Relaxed structures: ZrMn2

A uniaxial stress strained ZrMn2 along [11-20]. Positive strain is tensile. The atoms and the rest of the lattice relaxed, so that the only stress is the imposed one.

ZrMn2 (P63/mmc), spin-polarized, relaxed in LDA (CP2K):
{"group": "P6_3/mmc", "cell": {"a": 4.805, "c": 8.027}, "sites": [["Mn", "2a", 0, 0, 0], ["Mn", "6h", 0.1696, 0.3391, 0.75], ["Zr", "4f", "1/3", "2/3", 0.0633]]}

ZrMn2 (P63/mmc), -0.75% uniaxial strain along [11-20], spin-polarized, relaxed in PBEsol (VASP):
{"group": "Cmcm", "cell": {"a": 4.821, "b": 8.452, "c": 8.109}, "sites": [["Mn", "4a", 0, 0, 0], ["Mn", "4c", 0, 0.1699, 0.75], ["Mn", "8g", 0.2456, 0.4153, 0.75], ["Zr", "8f", 0, 0.3337, 0.0633]]}

ZrMn2 (P63/mmc), +0.75% uniaxial strain along [11-20], spin-polarized, relaxed in PBEsol (VASP):
{"group": "Cmcm", "cell": {"a": 4.894, "b": 8.373, "c": 8.084}, "sites": [["Mn", "4a", 0, 0, 0], ["Mn", "4c", 0, 0.1695, 0.25], ["Mn", "8g", 0.2456, 0.415, 0.25], ["Zr", "8f", 0, 0.3331, 0.5631]]}

ZrMn2 (P63/mmc), +1.5% uniaxial strain along [11-20], spin-polarized, relaxed in PBEsol (VASP):
{"group": "Cmcm", "cell": {"a": 4.93, "b": 8.332, "c": 8.075}, "sites": [["Mn", "4a", 0, 0, 0], ["Mn", "4c", 0, 0.1694, 0.25], ["Mn", "8g", 0.2459, 0.4147, 0.25], ["Zr", "8f", 0, 0.3328, 0.5629]]}

ZrMn2 (P63/mmc), +1.5% uniaxial strain along [11-20], other dimensions held, spin-polarized, relaxed in PBEsol (VASP):
{"group": "Cmcm", "cell": {"a": 4.93, "b": 8.413, "c": 8.096}, "sites": [["Mn", "4a", 0, 0, 0], ["Mn", "4c", 0, 0.1693, 0.25], ["Mn", "8g", 0.2459, 0.4148, 0.25], ["Zr", "8f", 0, 0.333, 0.563]]}
